Relaxed structures: TaNbO5

The amount of N in TaNbO5 was varied, by putting it in place of one O atom (site 3 of 5) in cells of 28, 14 and 7 atoms. In each cell the atoms and the lattice relaxed.

N substituting for O (site 3 of 5) in TaNbO5 (Pm), 5% N, spin-polarized, relaxed in PBEsol (Quantum ESPRESSO):
28
Lattice="0 -7.7213 0 1.9779 -3.8607 6.4997 -7.7073 3.8607 0.0595" pbc="T T T"
O -4.827 -3.861 0.897
O -0.936 -3.861 0.896
O -4.808 0 0.894
O -0.967 0 0.88
O -2.877 -5.785 1.327
Ta -2.877 -3.861 1.308
O -2.877 -1.937 1.327
Ta -2.89 0 1.344
Ta -6.731 -3.861 1.376
O -6.741 -1.929 1.392
Ta -6.726 0 1.39
O -6.741 1.929 1.392
O -6.639 -3.861 3.3
O -2.889 -3.861 3.285
O -6.683 0 3.329
O -2.946 0 3.258
Nb -2.862 -7.721 5.139
Nb 1.028 -7.721 5.107
Nb -2.848 -3.861 5.139
Nb 0.997 -3.861 5.138
O 0.941 -9.643 5.246
O 0.941 -5.799 5.246
O -2.788 -5.802 5.258
O -2.788 -1.92 5.258
N -0.916 -7.721 5.637
O -4.809 -7.721 5.721
O -4.736 -3.861 5.723
O -0.923 -3.861 5.681

N substituting for O (site 3 of 5) in TaNbO5 (Pm), 10% N, spin-polarized, relaxed in PBEsol (Quantum ESPRESSO):
14
Lattice="-3.8651 3.8669 0.0326 -3.8651 -3.8669 0.0326 1.9788 0 6.5056" pbc="T T T"
O -4.834 0 0.928
O -0.948 0 0.913
O -2.885 -1.928 1.334
Ta -2.893 0 1.311
O -2.885 1.928 1.334
Ta -6.745 0 1.382
O -6.68 0 3.312
O -2.947 0 3.277
Nb -2.88 0 5.129
Nb 1.012 0 5.118
O -2.862 -1.936 5.295
O -2.862 1.936 5.295
N -0.928 0 5.64
O -4.791 0 5.759

N substituting for O (site 3 of 5) in TaNbO5 (Pm), 20% N, spin-polarized, relaxed in PBEsol (Quantum ESPRESSO):
7
Lattice="3.8874 0 -0.0301 0 3.8713 0 -1.8925 0 6.5831" pbc="T T T"
O 2.923 0 0.961
O 0.981 1.936 1.241
Ta 0.982 0 1.296
O 0.997 0 3.261
Nb 1.012 0 5.115
O 1.014 1.936 5.324
N -0.927 0 5.737
